Zn2Sn2PBiSb2 (C2)

Zn2Sn2PBiSb2 was derived from Zn2Sn2PSb3 (C2) by replacing 33.3% of the Sb by Bi in an ordered pattern.

Structure relaxed by PBEsol in the program VASP. Relaxed separately: the machine-learned potential PET-OMAD-S.

Computing times, on virtual CPUs of a shared Intel Xeon server
Method | k-points | One run
PBEsol (VASP) | 6×6×6 | not given
r2SCAN (GPAW) | 6×6×6 | 7.5 min on 8 CPUs
HSE06 (VASP) | 6×6×6 | not given
PET-OMAD-S | n/a | under 1 s on 1 CPU
One run is the wall time to compute the 8-atom cell from scratch, at fixed geometry with those k-points, plus any analysis of its bands, orbitals and charges, which differs between methods. HSE06 (VASP) takes its exact exchange from every second k-point along each axis.

The formation energy's elemental references include orthorhombic P. The density of states is a broadened average over interpolated bands, and can be 20% or more from the value at the Fermi level itself.

The crystal is monoclinic, C2 (No. 5), with a = 13.716 Å, b = 6.167 Å, c = 6.171 Å, β = 116.4°. Its sites are P 2b (0, 0.211, 1/2); Zn 4c (0.1199, 0.005, 0.830); Sn 4c (0.1203, 0.456, 0.383); Bi 2a (0, 0.764, 0); Sb 4c (0.2505, 0.220, 0.219).

Property | PBEsol | PET-OMAD-S
Formation energy (eV/atom) | −0.011 | −0.015
Volume per atom (Å³) | 29.24 | 29.05
Bulk modulus (GPa) | n/a | 48
Density of states within 0.4 eV of E_F (states/eV per atom) | 0.08 | n/a

It has no band gap in PBEsol.

At 0 K, PET-OMAD-S finds no imaginary vibration in a supercell of 64 atoms.